Relaxed structures: Sc2CF2

Sheets with different numbers of (0001) layers were taken from layered Sc2CF2, stacked as in the bulk. Indices refer to the conventional cell of the ordered crystal (R-3m). Each sheet stands free in vacuum, and its atoms and in-plane lattice relaxed.

A sheet of Sc2CF2 (R-3m), 1 layer, relaxed in HSE06+D3 (VASP):
5
Lattice="3.2621 0 0 -1.6311 2.8251 0 0 0 17.8028" pbc="T T F"
F 1.631 0.942 6.506
Sc 0 1.883 7.643
C 0 0 8.901
Sc 1.631 0.942 10.16
F 0 1.883 11.296

A sheet of Sc2CF2 (R-3m), 1 layer, relaxed in rev-vdW-DF2 (Quantum ESPRESSO):
5
Lattice="3.2588 0 0 -1.6294 2.8222 0 0 0 17.8028" pbc="T T F"
F 1.629 0.941 6.499
Sc 0 1.881 7.635
C 0 0 8.901
Sc 1.629 0.941 10.167
F 0 1.881 11.304

A sheet of Sc2CF2 (R-3m), 1 layer, relaxed in r2SCAN+D3(BJ) (VASP):
5
Lattice="3.2647 0 0 -1.6324 2.8274 0 0 0 17.8028" pbc="T T F"
F 1.632 0.942 6.501
Sc 0 1.885 7.634
C 0 0 8.901
Sc 1.632 0.942 10.168
F 0 1.885 11.301

A sheet of Sc2CF2 (R-3m), 2 layers, relaxed in HSE06+D3 (VASP):
10
Lattice="3.2624 0 0 -1.6312 2.8254 0 0 0 24.9579" pbc="T T F"
F 1.631 0.942 6.474
Sc 0 1.884 7.61
C 0 0 8.868
Sc 1.631 0.942 10.125
F 0 1.884 11.257
F 0 0 13.701
Sc 1.631 0.942 14.833
C 0 1.884 16.09
Sc 0 0 17.348
F 1.631 0.942 18.484

A sheet of Sc2CF2 (R-3m), 2 layers, relaxed in rev-vdW-DF2 (Quantum ESPRESSO):
10
Lattice="3.2599 0 0 -1.6299 2.8232 0 0 0 24.9579" pbc="T T F"
F 1.63 0.941 6.487
Sc 0 1.882 7.622
C 0 0 8.888
Sc 1.63 0.941 10.153
F 0 1.882 11.287
F 0 0 13.671
Sc 1.63 0.941 14.805
C 0 1.882 16.07
Sc 0 0 17.335
F 1.63 0.941 18.471

A sheet of Sc2CF2 (R-3m), 2 layers, relaxed in r2SCAN+D3(BJ) (VASP):
10
Lattice="3.2648 0 0 -1.6324 2.8274 0 0 0 24.9579" pbc="T T F"
F 1.632 0.942 6.538
Sc 0 1.885 7.671
C 0 0 8.938
Sc 1.632 0.942 10.204
F 0 1.885 11.333
F 0 0 13.625
Sc 1.632 0.942 14.754
C 0 1.885 16.02
Sc 0 0 17.286
F 1.632 0.942 18.42

A sheet of Sc2CF2 (R-3m), 3 layers, relaxed in HSE06+D3 (VASP):
15
Lattice="3.2619 0 0 -1.6309 2.8249 0 0 0 32.1129" pbc="T T F"
F 1.631 0.942 6.422
Sc 0 1.883 7.558
C 0 0 8.815
Sc 1.631 0.942 10.072
F 0 1.883 11.204
F 0 0 13.668
Sc 1.631 0.942 14.8
C 0 1.883 16.056
Sc 0 0 17.313
F 1.631 0.942 18.445
F 0 1.883 20.909
Sc 0 0 22.041
C 1.631 0.942 23.298
Sc 0 1.883 24.555
F 0 0 25.691

A sheet of Sc2CF2 (R-3m), 3 layers, relaxed in rev-vdW-DF2 (Quantum ESPRESSO):
15
Lattice="3.2599 0 0 -1.63 2.8232 0 0 0 32.1129" pbc="T T F"
F 1.63 0.941 6.445
Sc 0 1.882 7.581
C 0 0 8.847
Sc 1.63 0.941 10.112
F 0 1.882 11.247
F 0 0 13.656
Sc 1.63 0.941 14.791
C 0 1.882 16.056
Sc 0 0 17.322
F 1.63 0.941 18.457
F 0 1.882 20.866
Sc 0 0 22
C 1.63 0.941 23.266
Sc 0 1.882 24.532
F 0 0 25.668

A sheet of Sc2CF2 (R-3m), 3 layers, relaxed in r2SCAN+D3(BJ) (VASP):
15
Lattice="3.2657 0 0 -1.6328 2.8282 0 0 0 32.1129" pbc="T T F"
F 1.633 0.943 6.578
Sc 0 1.885 7.711
C 0 0 8.978
Sc 1.633 0.943 10.245
F 0 1.885 11.373
F 0 0 13.662
Sc 1.633 0.943 14.79
C 0 1.885 16.056
Sc 0 0 17.323
F 1.633 0.943 18.451
F 0 1.885 20.74
Sc 0 0 21.868
C 1.633 0.943 23.135
Sc 0 1.885 24.402
F 0 0 25.535
